Relaxed structures: K2ZnGeCl6

Biaxial strain was applied to K2ZnGeCl6 in the (10-10) plane. Positive strain is tensile. Indices refer to the conventional cell of the ordered crystal (R3). The atoms and the rest of the lattice relaxed, so that the only stress is the imposed one.

K2ZnGeCl6 (R3), relaxed in PBEsol:
{"group": "R3", "cell": {"a": 7.191, "c": 20.727}, "sites": [["Cl", "9b", 0.0107, 0.391, 0.4301], ["Cl", "9b", 0.0247, 0.6079, 0.9347], ["Ge", "3a", 0, 0, 0.2096], ["K", "3a", 0, 0, 0.5006], ["K", "3a", 0, 0, 0.991], ["Zn", "3a", 0, 0, 0.7555]]}

K2ZnGeCl6 (R3), relaxed in r2SCAN:
{"group": "R3", "cell": {"a": 7.229, "c": 21.069}, "sites": [["Cl", "9b", 0.0518, 0.3492, 0.9057], ["Cl", "9b", 0.0842, 0.7243, 0.3975], ["Ge", "3a", 0, 0, 0.7876], ["K", "3a", 0, 0, 0.0064], ["K", "3a", 0, 0, 0.4983], ["Zn", "3a", 0, 0, 0.2472]]}

K2ZnGeCl6 (R3), relaxed in B3LYP:
{"group": "R3", "cell": {"a": 7.354, "c": 22.821}, "sites": [["Cl", "9b", 0.0406, 0.3586, 0.905], ["Cl", "9b", 0.0642, 0.6922, 0.4048], ["Ge", "3a", 0, 0, 0.7897], ["K", "3a", 0, 0, 0.4916], ["K", "3a", 0, 0, 0.998], ["Zn", "3a", 0, 0, 0.2404]]}

K2ZnGeCl6 (R3), -1.5% biaxial strain in the (10-10) plane, relaxed in HSE06:
10
Lattice="7.3426 3.5849 2.1861 7.3426 -3.5841 2.1845 7.2864 -0.0009 -4.2128" pbc="T T T"
Cl 13.086 0.791 -2.311
Cl 9.358 -1.38 -2.173
Cl 9.442 2.636 -0.094
Ge 4.608 -0.009 0.031
K 11.138 -0.026 0.072
Zn 16.654 0.016 0.126
Cl 13.172 -2.414 0.578
Cl 13.117 1.539 2.014
Cl 9.412 -1.155 2.49
K 14.69 0.001 4.356

K2ZnGeCl6 (R3), -1.5% biaxial strain in the (10-10) plane, relaxed in PBEsol:
10
Lattice="6.8254 3.5403 2.1698 6.8254 -3.5431 2.174 6.7596 0.0025 -4.1365" pbc="T T T"
Cl 8.718 -1.378 -2.316
Cl 12.255 0.627 -2.156
Ge 4.293 -0.008 0.035
Cl 8.824 2.786 0.022
K 10.184 -0.031 0.1
Zn 15.378 0.014 0.176
K 20.186 0.007 0.192
Cl 12.358 -2.214 0.683
Cl 12.305 1.511 1.82
Cl 8.797 -1.316 2.596

K2ZnGeCl6 (R3), -1.5% biaxial strain in the (10-10) plane, relaxed in r2SCAN:
10
Lattice="6.9482 3.5581 2.1952 6.9482 -3.5611 2.1995 6.8747 0.0026 -4.1642" pbc="T T T"
Cl 8.818 -1.373 -2.251
Cl 12.476 0.64 -2.183
Ge 4.411 -0.009 0.041
Cl 8.947 2.742 -0.007
K 10.397 -0.039 0.11
Zn 15.617 0.019 0.194
K 20.607 0.005 0.21
Cl 12.595 -2.254 0.703
Cl 12.524 1.519 1.874
Cl 8.908 -1.253 2.59

K2ZnGeCl6 (R3), -1.5% biaxial strain in the (10-10) plane, relaxed in B3LYP:
10
Lattice="7.5054 3.6206 2.1943 7.5054 -3.6207 2.1939 7.458 -0.0001 -4.2638" pbc="T T T"
Cl 13.361 0.851 -2.344
Cl 9.587 -1.399 -2.196
Cl 9.644 2.642 -0.121
K 0.029 0.002 -0.011
Ge 4.721 -0.008 0.027
K 11.415 -0.019 0.054
Zn 17.054 0.013 0.099
Cl 13.429 -2.457 0.516
Cl 13.386 1.531 2.052
Cl 9.63 -1.157 2.488

K2ZnGeCl6 (R3), +1.5% biaxial strain in the (10-10) plane, relaxed in HSE06:
10
Lattice="7.5327 3.6951 2.0238 7.5327 -3.6922 2.0187 7.5811 -0.0029 -4.1852" pbc="T T T"
K 7.625 0.003 -4.167
Cl 13.542 0.874 -2.386
Cl 9.728 -1.52 -2.234
Cl 9.661 2.647 -0.194
K 11.499 0.026 -0.068
Zn 17.191 -0.013 -0.108
Ge 4.758 0.004 -0.027
Cl 13.437 -2.497 0.315
Cl 13.505 1.689 1.788
Cl 9.699 -1.215 2.246

K2ZnGeCl6 (R3), +1.5% biaxial strain in the (10-10) plane, relaxed in PBEsol:
10
Lattice="6.9924 3.6511 1.9826 6.9924 -3.648 1.9771 7.0526 -0.0032 -4.1631" pbc="T T T"
Cl 9.103 -1.511 -2.418
Cl 12.672 0.744 -2.302
Zn 15.929 -0.013 -0.17
K 20.888 -0.004 -0.187
Cl 9.011 2.765 -0.152
K 10.562 0.028 -0.099
Ge 4.395 0.008 -0.032
Cl 12.565 -2.337 0.354
Cl 12.616 1.662 1.602
Cl 9.037 -1.341 2.276

K2ZnGeCl6 (R3), +1.5% biaxial strain in the (10-10) plane, relaxed in r2SCAN:
10
Lattice="7.1133 3.67 1.9783 7.1133 -3.666 1.9714 7.1826 -0.004 -4.1813" pbc="T T T"
Cl 9.218 -1.523 -2.359
Cl 12.929 0.75 -2.33
Zn 16.145 -0.02 -0.191
K 21.316 -0.002 -0.209
Cl 9.098 2.702 -0.195
K 10.774 0.038 -0.112
Ge 4.538 0.007 -0.041
Cl 12.806 -2.35 0.339
Cl 12.879 1.688 1.588
Cl 9.141 -1.29 2.224

K2ZnGeCl6 (R3), +1.5% biaxial strain in the (10-10) plane, relaxed in B3LYP:
10
Lattice="7.7066 3.7319 2.0611 7.7065 -3.73 2.0579 7.7458 -0.0018 -4.2257" pbc="T T T"
Cl 13.802 0.928 -2.39
Cl 9.948 -1.531 -2.237
Cl 9.905 2.677 -0.189
Zn 17.603 -0.009 -0.083
K 0.057 0 0.011
Ge 4.874 0.005 -0.023
K 11.78 0.016 -0.047
Cl 13.732 -2.542 0.309
Cl 13.773 1.671 1.875
Cl 9.921 -1.215 2.289

K2ZnGeCl6 (R3), +3% biaxial strain in the (10-10) plane, relaxed in HSE06:
10
Lattice="7.6298 3.7494 1.9552 7.6297 -3.7471 1.9526 7.7205 -0.0017 -4.1651" pbc="T T T"
K 7.783 -0.001 -4.137
Cl 13.756 0.914 -2.399
Cl 9.903 -1.586 -2.256
Zn 17.454 -0.025 -0.206
Cl 9.792 2.665 -0.236
K 11.676 0.04 -0.119
Ge 4.833 0.016 -0.047
Cl 13.593 -2.539 0.222
Cl 13.683 1.759 1.707
Cl 9.83 -1.242 2.136

K2ZnGeCl6 (R3), +3% biaxial strain in the (10-10) plane, relaxed in PBEsol:
10
Lattice="7.078 3.707 1.8989 7.0781 -3.7 1.8867 7.1927 -0.007 -4.1671" pbc="T T T"
Cl 9.282 -1.576 -2.45
Cl 12.88 0.801 -2.37
Zn 16.196 -0.025 -0.312
K 21.241 -0.003 -0.346
K 10.751 0.056 -0.187
Cl 9.106 2.757 -0.225
Ge 4.446 0.012 -0.062
Cl 12.659 -2.407 0.191
Cl 12.775 1.734 1.508
Cl 9.17 -1.348 2.135

K2ZnGeCl6 (R3), +3% biaxial strain in the (10-10) plane, relaxed in r2SCAN:
10
Lattice="7.199 3.7278 1.8849 7.1991 -3.7167 1.8648 7.3285 -0.0116 -4.1764" pbc="T T T"
K 7.27 -0.011 -4.134
Cl 9.395 -1.594 -2.394
Cl 13.167 0.789 -2.388
Zn 16.401 -0.034 -0.352
Cl 9.192 2.695 -0.268
K 10.957 0.068 -0.215
Ge 4.601 0.017 -0.067
Cl 12.913 -2.405 0.171
Cl 13.039 1.764 1.468
Cl 9.27 -1.302 2.062

K2ZnGeCl6 (R3), +3% biaxial strain in the (10-10) plane, relaxed in B3LYP:
10
Lattice="7.8081 3.7871 2.005 7.808 -3.7851 2.0029 7.8833 -0.0014 -4.202" pbc="T T T"
K 7.953 -0.005 -4.181
Cl 14.014 0.957 -2.395
Cl 10.12 -1.596 -2.251
Zn 17.87 -0.018 -0.154
Cl 10.039 2.703 -0.215
K 11.956 0.028 -0.083
Ge 4.953 0.013 -0.043
Cl 13.896 -2.579 0.233
Cl 13.965 1.738 1.8
Cl 10.063 -1.241 2.204

K2ZnGeCl6 (R3), +3% biaxial strain in the (10-10) plane, other dimensions held, relaxed in HSE06:
10
Lattice="7.6606 3.7483 2.101 7.6606 -3.7483 2.101 7.6606 0 -4.202" pbc="T T T"
Cl 13.673 0.907 -2.379
Cl 9.858 -1.564 -2.187
Cl 9.843 2.699 -0.165
K 0.083 -0.002 0.012
Ge 4.818 0.006 0.003
K 11.685 0.013 0.006
Zn 17.478 -0.008 0.002
Cl 13.629 -2.574 0.411
Cl 13.667 1.725 1.936
Cl 9.856 -1.203 2.361

K2ZnGeCl6 (R3), +3% biaxial strain in the (10-10) plane, other dimensions held, relaxed in PBEsol:
10
Lattice="7.1161 3.7035 2.0759 7.1161 -3.7035 2.0759 7.1161 0 -4.1519" pbc="T T T"
Cl 9.208 -1.548 -2.286
Cl 12.749 0.844 -2.296
Cl 9.19 2.77 -0.102
Ge 4.408 0.006 0.008
K 10.79 0.018 0.007
Zn 16.246 -0.01 0
K 21.282 -0.006 0.007
Cl 12.69 -2.464 0.431
Cl 12.743 1.69 1.837
Cl 9.2 -1.3 2.396

K2ZnGeCl6 (R3), +3% biaxial strain in the (10-10) plane, other dimensions held, relaxed in r2SCAN:
10
Lattice="7.2418 3.7222 2.0864 7.2418 -3.7222 2.0864 7.2418 0 -4.1729" pbc="T T T"
Cl 13.019 0.836 -2.31
Cl 9.307 -1.554 -2.221
K 14.478 3.717 -2.078
Cl 9.292 2.716 -0.145
Ge 4.561 0.01 0.012
K 10.994 0.017 0.003
Zn 16.457 -0.011 -0.005
Cl 12.958 -2.476 0.449
Cl 12.998 1.708 1.847
Cl 9.291 -1.239 2.361

K2ZnGeCl6 (R3), +3% biaxial strain in the (10-10) plane, other dimensions held, relaxed in B3LYP:
10
Lattice="7.834 3.7861 2.1222 7.834 -3.7861 2.1222 7.834 0 -4.2445" pbc="T T T"
Cl 13.953 0.948 -2.393
Cl 10.089 -1.58 -2.208
Cl 10.074 2.732 -0.165
K 0.078 -0.003 0.011
Ge 4.943 0.004 -0.003
K 11.965 0.011 0.009
Zn 17.889 -0.006 0.004
Cl 13.919 -2.606 0.38
Cl 13.957 1.713 1.975
Cl 10.091 -1.213 2.39
